Relaxed structures: CdZnO2

The amount of Cl in CdZnO2 was varied, by putting it in place of one O atom in cells of 28, 16 and 8 atoms. In each cell the atoms and the lattice relaxed.

CdZnO2 (R-3m), relaxed in r2SCAN:
{"group": "R-3m", "cell": {"a": 3.159, "c": 15.704}, "sites": [["Cd", "3a", 0, 0, 0], ["O", "6c", 0, 0, 0.2408], ["Zn", "3b", 0, 0, 0.5]]}

Cl substituting for O in CdZnO2 (R-3m), 7.14% Cl, relaxed in r2SCAN:
{"group": "R3", "cell": {"a": 8.548, "c": 15.922}, "sites": [["Cd", "3a", 0, 0, 0.0082], ["Cd", "9b", 0.0375, 0.8102, 0.6644], ["Cd", "9b", 0.1225, 0.4018, 0.008], ["Cl", "3a", 0, 0, 0.2389], ["O", "3a", 0, 0, 0.7622], ["O", "9b", 0.0397, 0.8085, 0.9106], ["O", "9b", 0.0515, 0.82, 0.4208], ["O", "9b", 0.1423, 0.4241, 0.2355], ["O", "9b", 0.1588, 0.4128, 0.7586], ["Zn", "3a", 0, 0, 0.4956], ["Zn", "9b", 0.0421, 0.7655, 0.1642], ["Zn", "9b", 0.1371, 0.4396, 0.503]]}

Cl substituting for O in CdZnO2 (R-3m), 7.14% Cl, relaxed in PBEsol:
{"group": "R3", "cell": {"a": 8.518, "c": 15.879}, "sites": [["Cd", "3a", 0, 0, 0.008], ["Cd", "9b", 0.0373, 0.8104, 0.6645], ["Cd", "9b", 0.1228, 0.4013, 0.0078], ["Cl", "3a", 0, 0, 0.2392], ["O", "3a", 0, 0, 0.7628], ["O", "9b", 0.0395, 0.8082, 0.9106], ["O", "9b", 0.0527, 0.8209, 0.4208], ["O", "9b", 0.1422, 0.4237, 0.235], ["O", "9b", 0.1593, 0.4133, 0.7589], ["Zn", "3a", 0, 0, 0.4958], ["Zn", "9b", 0.0429, 0.7671, 0.164], ["Zn", "9b", 0.1376, 0.4387, 0.503]]}

Cl substituting for O in CdZnO2 (R-3m), 25% Cl, relaxed in r2SCAN:
8
Lattice="-3.2034 0 0 1.6017 -2.7743 0 1.6017 -0.9248 12.8345" pbc="T T T"
O 0 -1.85 1.274
Zn -1.602 -0.925 2.376
Cl 1.602 -2.774 3.921
Cd 0 -1.85 7.393
O -1.602 -0.925 8.93
Zn 1.602 -2.774 10.02
O 0 -1.85 11.23
Cd -1.602 -0.925 12.612

Cl substituting for O in CdZnO2 (R-3m), 25% Cl, relaxed in PBEsol:
8
Lattice="-3.1894 0 0 1.5947 -2.7621 0 1.5947 -0.9207 12.7851" pbc="T T T"
O 0 -1.841 1.277
Zn -1.595 -0.921 2.377
Cl 1.595 -2.762 3.918
Cd 0 -1.841 7.36
O -1.595 -0.921 8.882
Zn 1.595 -2.762 9.98
O 0 -1.841 11.172
Cd -1.595 -0.921 12.566
